Relaxed structures: Sr3Sn2O7

In Sr3Sn2O7, one Sn atom in 4 was replaced by Nb or Sb. All runs used one cell of 24 atoms, in which the atoms and the lattice relaxed.

Sr3Sn2O7 (Cmcm), relaxed in BLYP (SIESTA):
{"group": "Cmcm", "cell": {"a": 20.98, "b": 6.009, "c": 5.895}, "sites": [["O", "4c", 0, 0.3391, 0.25], ["O", "8e", 0.0801, 0, 0], ["O", "8e", 0.1179, 0.5, 0], ["O", "8g", 0.1978, 0.1811, 0.25], ["Sn", "8g", 0.0993, 0.2527, 0.25], ["Sr", "4c", 0, 0.2367, 0.75], ["Sr", "8g", 0.1877, 0.2364, 0.75]]}

Nb substituting for Sn in Sr3Sn2O7 (Cmcm), 1 in 4, spin-polarized, relaxed in r2SCAN (VASP):
24
Lattice="0 0 -5.7509 -0.0019 -5.8372 0 -10.236 2.9152 0" pbc="T T T"
Sr -3.821 -4.452 -4.313
O -6.193 -4.047 -4.313
Sr -10.224 -1.487 -4.313
Sr -6.447 -1.525 -4.313
Sn -2.018 -1.469 -4.313
O -4.053 -1.146 -4.313
O -10.231 1.061 -4.313
Sn -8.214 1.456 -4.313
O -8.486 -2.927 -2.872
O -2.248 -2.92 -2.87
O -7.992 0.015 -2.87
O -1.724 -0.002 -2.873
Sn -2.026 -4.374 -1.438
O -6.264 -1.756 -1.438
Nb -8.207 -1.447 -1.438
Sr -3.808 -1.386 -1.438
O -10.203 -1.128 -1.438
O -4.056 1.133 -1.438
Sr -10.217 1.47 -1.438
Sr -6.446 1.533 -1.438
O -8.486 -2.927 -0.003
O -2.248 -2.92 -0.005
O -7.992 0.015 -0.005
O -1.724 -0.002 -0.003

Nb substituting for Sn in Sr3Sn2O7 (Cmcm), 1 in 4, spin-polarized, relaxed in PBEsol (VASP):
24
Lattice="0 0 -5.7389 0.0058 -5.836 0 -10.2631 2.9281 0" pbc="T T T"
Sr -3.842 -4.452 -4.304
Sr -0.024 -4.409 -4.304
O -6.216 -4.018 -4.304
Sr -6.443 -1.53 -4.304
Sn -2.046 -1.458 -4.304
O -4.109 -1.089 -4.304
O -10.204 1.028 -4.304
Sn -8.227 1.457 -4.304
O -2.285 -2.912 -2.863
O -1.68 0.007 -2.865
O -8.493 -2.881 -2.848
O -7.944 -0.016 -2.846
Sn -2.056 -4.371 -1.435
O -6.28 -1.79 -1.435
Nb -8.227 -1.431 -1.435
Sr -3.841 -1.379 -1.435
Sr -0.037 -1.431 -1.435
O -10.162 -1.051 -1.435
O -4.12 1.087 -1.435
Sr -6.449 1.548 -1.435
O -8.493 -2.881 -0.022
O -2.285 -2.912 -0.006
O -7.944 -0.016 -0.024
O -1.68 0.007 -0.004

Nb substituting for Sn in Sr3Sn2O7 (Cmcm), 1 in 4, spin-polarized, relaxed in BLYP (SIESTA) (doubtful):
24
Lattice="0 0 -5.9082 0.0144 -6.0189 0 -10.5767 3.0347 0" pbc="T T T"
Sr -3.965 -4.59 -4.431
Sr -0.02 -4.582 -4.431
O -6.39 -4.091 -4.431
Sr -6.612 -1.586 -4.431
Sn -2.134 -1.498 -4.431
O -4.25 -1.061 -4.431
O -10.497 1.012 -4.431
Sn -8.467 1.499 -4.431
O -2.456 -2.994 -2.939
O -8.771 -2.917 -2.905
O -8.079 -0.058 -2.903
O -1.681 0.03 -2.95
Sn -2.147 -4.5 -1.477
O -6.477 -1.908 -1.477
Nb -8.464 -1.453 -1.477
Sr -3.999 -1.426 -1.477
Sr -0.067 -1.428 -1.477
O -10.395 -0.984 -1.477
O -4.269 1.063 -1.477
Sr -6.621 1.604 -1.477
O -8.079 -0.058 -0.051
O -2.456 -2.994 -0.015
O -8.771 -2.917 -0.049
O -1.681 0.03 -0.004

Sb substituting for Sn in Sr3Sn2O7 (Cmcm), 1 in 4, relaxed in r2SCAN (VASP):
24
Lattice="0 0 -5.7658 0.0027 -5.8499 0 -10.3353 2.9297 0" pbc="T T T"
Sr -3.847 -4.461 -4.324
Sr -0.031 -4.404 -4.324
O -6.232 -4.047 -4.324
O -0.011 -1.843 -4.324
Sr -6.453 -1.541 -4.324
Sn -2.049 -1.469 -4.324
O -4.079 -1.132 -4.324
Sn -8.286 1.458 -4.324
O -8.57 -2.904 -2.868
O -2.288 -2.921 -2.88
O -8.041 -0.016 -2.87
O -1.749 0.002 -2.881
Sn -2.059 -4.378 -1.441
O 0 -4.01 -1.441
O -6.267 -1.787 -1.441
Sb -8.289 -1.45 -1.441
Sr -3.842 -1.387 -1.441
Sr -0.035 -1.436 -1.441
O -4.087 1.13 -1.441
Sr -6.458 1.534 -1.441
O -8.57 -2.904 -0.015
O -2.288 -2.921 -0.003
O -8.041 -0.016 -0.013
O -1.749 0.002 -0.002

Sb substituting for Sn in Sr3Sn2O7 (Cmcm), 1 in 4, relaxed in PBEsol (VASP):
24
Lattice="0 0 -5.7561 0.0041 -5.8585 0 -10.2714 2.9365 0" pbc="T T T"
Sr -3.828 -4.474 -4.317
Sr -0.03 -4.426 -4.317
O -6.182 -4.013 -4.317
O -0.009 -1.893 -4.317
Sr -6.406 -1.549 -4.317
Sn -2.043 -1.473 -4.317
O -4.066 -1.094 -4.317
Sn -8.227 1.461 -4.317
O -8.548 -2.904 -2.864
O -2.327 -2.925 -2.875
O -7.936 -0.015 -2.866
O -1.705 0.003 -2.876
Sn -2.053 -4.382 -1.439
O 0.003 -3.967 -1.439
O -6.216 -1.828 -1.439
Sb -8.229 -1.448 -1.439
Sr -3.824 -1.382 -1.439
Sr -0.036 -1.422 -1.439
O -4.076 1.092 -1.439
Sr -6.412 1.544 -1.439
O -8.548 -2.904 -0.014
O -2.327 -2.925 -0.003
O -7.936 -0.015 -0.012
O -1.705 0.003 -0.002

Sb substituting for Sn in Sr3Sn2O7 (Cmcm), 1 in 4, relaxed in BLYP (SIESTA):
24
Lattice="0 0 -5.9334 0.0042 -6.0461 0 -10.5365 3.0305 0" pbc="T T T"
Sr -3.946 -4.618 -4.45
Sr -0.029 -4.615 -4.45
O -6.343 -4.092 -4.45
O -0.01 -2.044 -4.45
Sr -6.551 -1.602 -4.45
Sn -2.104 -1.528 -4.45
O -4.172 -1.075 -4.45
Sn -8.431 1.5 -4.45
O -8.829 -3.009 -2.961
O -2.5 -3.018 -2.966
O -8.023 -0.01 -2.963
O -1.7 0.003 -2.964
Sn -2.117 -4.51 -1.483
O -0.014 -3.996 -1.483
O -6.357 -1.946 -1.483
Sb -8.427 -1.488 -1.483
Sr -3.934 -1.42 -1.483
Sr -0.036 -1.418 -1.483
O -4.182 1.079 -1.483
Sr -6.559 1.595 -1.483
O -8.829 -3.009 -0.006
O -2.5 -3.018 -0.001
O -8.023 -0.01 -0.003
O -1.7 0.003 -0.003
